Relaxed structures: MgCdHgTe3

Films of MgCdHgTe3 with (010) faces were cut to different thicknesses. Each has the bulk's composition, and bare surfaces. Indices refer to the conventional cell of the ordered crystal (Imm2). On the tetragonal axes of the simpler crystal in which Mg and Cd aren't told apart, (010) is of the type {100}. The in-plane lattice was held at the bulk's, and all atoms relaxed.

The (010) surface of MgCdHgTe3 (Imm2), 4.6 Å film, relaxed in r2SCAN (VASP):
12
Lattice="4.6363 0 0 0 19.4471 0 0 0 15.3046" pbc="T T F"
Te 0 11.083 6.212
Te 0 4.662 6.275
Te 0 17.544 6.252
Hg 2.318 3.494 7.332
Cd 2.318 9.951 7.302
Mg 2.318 16.469 7.262
Cd 0 0.227 8.003
Mg 0 6.746 8.043
Hg 0 13.218 7.973
Te 2.318 14.385 9.03
Te 2.318 1.36 9.092
Te 2.318 7.821 9.053

The (010) surface of MgCdHgTe3 (Imm2), 4.6 Å film, relaxed in PBEsol (VASP):
12
Lattice="4.6055 0 0 0 19.2756 0 0 0 15.3046" pbc="T T F"
Te 0 10.981 6.22
Te 0 17.408 6.228
Te 0 4.606 6.268
Hg 2.303 3.461 7.331
Cd 2.303 9.854 7.302
Mg 2.303 16.335 7.276
Cd 0 0.216 8.002
Mg 0 6.697 8.029
Hg 0 13.099 7.974
Te 2.303 14.244 9.036
Te 2.303 1.343 9.085
Te 2.303 7.77 9.076

The (010) surface of MgCdHgTe3 (Imm2), 6.9 Å film, relaxed in r2SCAN (VASP):
18
Lattice="4.6363 0 0 0 19.4471 0 0 0 17.6092" pbc="T T F"
Te 0 11.377 6.266
Te 0 17.729 6.297
Te 0 4.908 6.356
Mg 2.318 16.423 6.919
Cd 2.318 10.012 6.965
Hg 2.318 3.539 7.059
Te 2.318 1.34 8.805
Mg 0 6.269 8.805
Te 2.318 7.9 8.805
Hg 0 12.644 8.805
Te 2.318 14.411 8.805
Cd 0 19.069 8.805
Hg 2.318 3.539 10.551
Cd 2.318 10.012 10.644
Mg 2.318 16.423 10.691
Te 0 4.908 11.253
Te 0 11.377 11.343
Te 0 17.729 11.313

The (010) surface of MgCdHgTe3 (Imm2), 6.9 Å film, relaxed in PBEsol (VASP):
18
Lattice="4.6055 0 0 0 19.2756 0 0 0 17.6092" pbc="T T F"
Te 0 4.849 6.347
Te 0 11.274 6.288
Te 0 17.618 6.3
Mg 2.303 16.299 6.949
Cd 2.303 9.922 6.995
Hg 2.303 3.504 7.075
Te 2.303 1.321 8.805
Mg 0 6.176 8.805
Te 2.303 7.815 8.805
Hg 0 12.529 8.805
Te 2.303 14.26 8.805
Cd 0 18.903 8.805
Hg 2.303 3.504 10.534
Cd 2.303 9.922 10.615
Mg 2.303 16.299 10.66
Te 0 4.849 11.262
Te 0 11.274 11.321
Te 0 17.618 11.309

The (010) surface of MgCdHgTe3 (Imm2), 9.2 Å film, relaxed in r2SCAN (VASP):
24
Lattice="4.6363 0 0 0 19.4471 0 0 0 19.9138" pbc="T T F"
Te 0 11.321 6.236
Te 0 17.707 6.229
Te 0 4.904 6.266
Hg 2.318 3.622 7.126
Cd 2.318 10.049 7.135
Mg 2.318 16.516 7.071
Mg 0 6.345 8.632
Hg 0 12.808 8.605
Cd 0 19.269 8.553
Te 2.318 1.456 8.883
Te 2.318 7.923 8.925
Te 2.318 14.486 8.932
Te 0 4.762 10.982
Te 0 11.18 11.031
Te 0 17.646 10.989
Hg 2.318 3.084 11.309
Mg 2.318 16.069 11.281
Cd 2.318 9.546 11.36
Cd 0 0.326 12.779
Mg 0 6.793 12.842
Hg 0 13.345 12.788
Te 2.318 14.627 13.648
Te 2.318 1.597 13.678
Te 2.318 7.984 13.685

The (010) surface of MgCdHgTe3 (Imm2), 9.2 Å film, relaxed in PBEsol (VASP):
24
Lattice="4.6055 0 0 0 19.2756 0 0 0 19.9138" pbc="T T F"
Te 0 17.599 6.236
Te 0 4.841 6.256
Te 0 11.2 6.267
Hg 2.303 3.585 7.141
Mg 2.303 16.42 7.142
Cd 2.303 9.947 7.171
Mg 0 6.265 8.628
Hg 0 12.69 8.613
Cd 0 19.116 8.561
Te 2.303 1.449 8.901
Te 2.303 14.335 8.941
Te 2.303 7.847 8.963
Te 0 4.697 10.973
Te 0 11.086 11.012
Te 0 17.484 10.951
Hg 2.303 3.052 11.301
Mg 2.303 15.902 11.286
Cd 2.303 9.478 11.353
Cd 0 0.309 12.743
Mg 0 6.782 12.772
Hg 0 13.222 12.772
Te 2.303 1.562 13.646
Te 2.303 7.961 13.678
Te 2.303 14.479 13.658
